Computed properties of HfTiC2 (Cm)

This crystal was built from HfZrC2 (Cm; itself made from HfC by substitution) by replacing Zr by Ti.

Method
The geometry is from r2SCAN (VASP, 520 eV cutoff) under symmetry constraints. Values from PBE (VASP) and the machine-learned potential PET-OMAD-S follow a separate relaxation.

Computing times, on virtual CPUs of a shared server
Method | k-points | One run
r2SCAN (VASP) | 7×7×5 | not given
r2SCAN (GPAW) | 7×7×5 | 6.7 min on 8 CPUs
PBE (VASP) | 7×7×5 | not given
PET-OMAD-S | n/a | under 1 s on 1 CPU
One run is the wall time to compute the 12-atom cell from scratch, at fixed geometry with those k-points, plus any analysis of its bands, orbitals and charges, which differs between methods.

The density of states is a broadened average over interpolated bands, and can be 20% or more from the value at the Fermi level itself. The formation energy's elemental references include diamond-cubic C.

Structure
The crystal is monoclinic, Cm (No. 8), with a = 10.042 Å, b = 4.507 Å, c = 6.358 Å, β = 108.4°. Its sites are C 2a (0.1695, 0, 0.830), 2a (0.5031, 0, 0.506), 2a (0.8272, 0, 0.663), 2a (0.8283, 0, 0.164), 2a (0.1697, 0, 0.340), 2a (0.5024, 0, 0.996); Ti 2a (0.3320, 0, 0.666), 2a (0.6661, 0, 0.831), 2a (0.6679, 0, 0.337); Hf 2a (0.0000, 0, 0.998), 2a (0.0004, 0, 0.502), 2a (1/3, 0, 0.167).

Stability
At 0 K, PET-OMAD-S finds no imaginary vibration in a supercell of 48 atoms.

Properties
Formation energy (eV/atom): r2SCAN gives −1.062, PBE gives −0.900, PET-OMAD-S gives −0.919
Volume per atom (Å³): r2SCAN gives 11.38, PBE gives 11.44, PET-OMAD-S gives 11.14
Bulk modulus (GPa): PET-OMAD-S gives 246
Density of states within 0.4 eV of E_F (states/eV per atom): r2SCAN gives 0.13, PBE gives 0.16

It has no band gap in r2SCAN, and the states at the Fermi level are mainly C p and Ti d.